Relaxed structures: Fe3Pt2Ni3

One point defect at a time was put into Fe3Pt2Ni3: Ni vacancy (next to 4 Fe, 4 Ni and 4 Pt); Fe-on-Pt antisite. The perfect cell has 32 atoms. Its lattice was held, and the atoms relaxed.

A neutral Ni vacancy (next to 4 Fe, 4 Ni and 4 Pt) in Fe3Pt2Ni3 (Pmmm), 32-atom cell, spin-polarized, relaxed in r2SCAN:
{"group": "Fmmm", "cell": {"a": 7.35, "b": 14.658, "c": 14.769}, "sites": [["Fe", "8c", 0, 0.25, 0.25], ["Fe", "8i", 0, 0, 0.2519], ["Fe", "16k", 0.25, 0.1253, 0.25], ["Fe", "16o", 0.2472, 0.1219, 0.5], ["Ni", "4a", 0, 0, 0], ["Ni", "8h", 0, 0.2492, 0.5], ["Ni", "16j", 0.25, 0.25, 0.1211], ["Ni", "16n", 0.2472, 0, 0.1246], ["Pt", "16m", 0, 0.1241, 0.3774], ["Pt", "16m", 0, 0.1255, 0.1232]]}

A neutral Ni vacancy (next to 4 Fe, 4 Ni and 4 Pt) in Fe3Pt2Ni3 (Pmmm), 32-atom cell, spin-polarized, relaxed in PBEsol:
{"group": "Fmmm", "cell": {"a": 7.279, "b": 14.462, "c": 14.647}, "sites": [["Fe", "8c", 0, 0.25, 0.25], ["Fe", "8i", 0, 0, 0.2519], ["Fe", "16k", 0.25, 0.1248, 0.25], ["Fe", "16o", 0.2481, 0.1226, 0.5], ["Ni", "4a", 0, 0, 0], ["Ni", "8h", 0, 0.2493, 0.5], ["Ni", "16j", 0.25, 0.25, 0.1229], ["Ni", "16n", 0.2474, 0, 0.1252], ["Pt", "16m", 0, 0.1236, 0.3772], ["Pt", "16m", 0, 0.1252, 0.1244]]}

A neutral Fe-on-Pt antisite in Fe3Pt2Ni3 (Pmmm), 32-atom cell, spin-polarized, relaxed in r2SCAN:
{"group": "Fmm2", "cell": {"a": 7.35, "b": 14.658, "c": 14.769}, "sites": [["Fe", "4a", 0, 0, 0.6215], ["Fe", "8b", 0.25, 0.25, 0.0001], ["Fe", "8b", 0.25, 0.25, 0.2499], ["Fe", "8c", 0, 0.1238, 0.7499], ["Fe", "8c", 0, 0.1252, 0.2497], ["Fe", "8d", 0.2433, 0, 0.7484], ["Fe", "8d", 0.2471, 0, 0.5013], ["Ni", "8c", 0, 0.1228, 0.501], ["Ni", "8c", 0, 0.1254, 0.0009], ["Ni", "16e", 0.2464, 0.1231, 0.622], ["Ni", "16e", 0.2498, 0.125, 0.8776], ["Pt", "4a", 0, 0, 0.1241], ["Pt", "4a", 0, 0, 0.3757], ["Pt", "4a", 0, 0, 0.8783], ["Pt", "8c", 0, 0.2491, 0.6236], ["Pt", "8c", 0, 0.2499, 0.3763]]}

A neutral Fe-on-Pt antisite in Fe3Pt2Ni3 (Pmmm), 32-atom cell, spin-polarized, relaxed in PBEsol:
{"group": "Fmm2", "cell": {"a": 7.279, "b": 14.462, "c": 14.647}, "sites": [["Fe", "4a", 0, 0, 0.3779], ["Fe", "8b", 0.25, 0.25, 0.25], ["Fe", "8b", 0.25, 0.25, 0.4998], ["Fe", "8c", 0, 0.1235, 0.2507], ["Fe", "8c", 0, 0.125, 0.7503], ["Fe", "8d", 0.2427, 0, 0.252], ["Fe", "8d", 0.246, 0, 0.4984], ["Ni", "8c", 0, 0.1227, 0.4985], ["Ni", "8c", 0, 0.1253, 0.9992], ["Ni", "16e", 0.2459, 0.1228, 0.3766], ["Ni", "16e", 0.2499, 0.125, 0.6237], ["Pt", "4a", 0, 0, 0.1232], ["Pt", "4a", 0, 0, 0.6254], ["Pt", "4a", 0, 0, 0.8752], ["Pt", "8c", 0, 0.2496, 0.3752], ["Pt", "8c", 0, 0.2498, 0.1244]]}
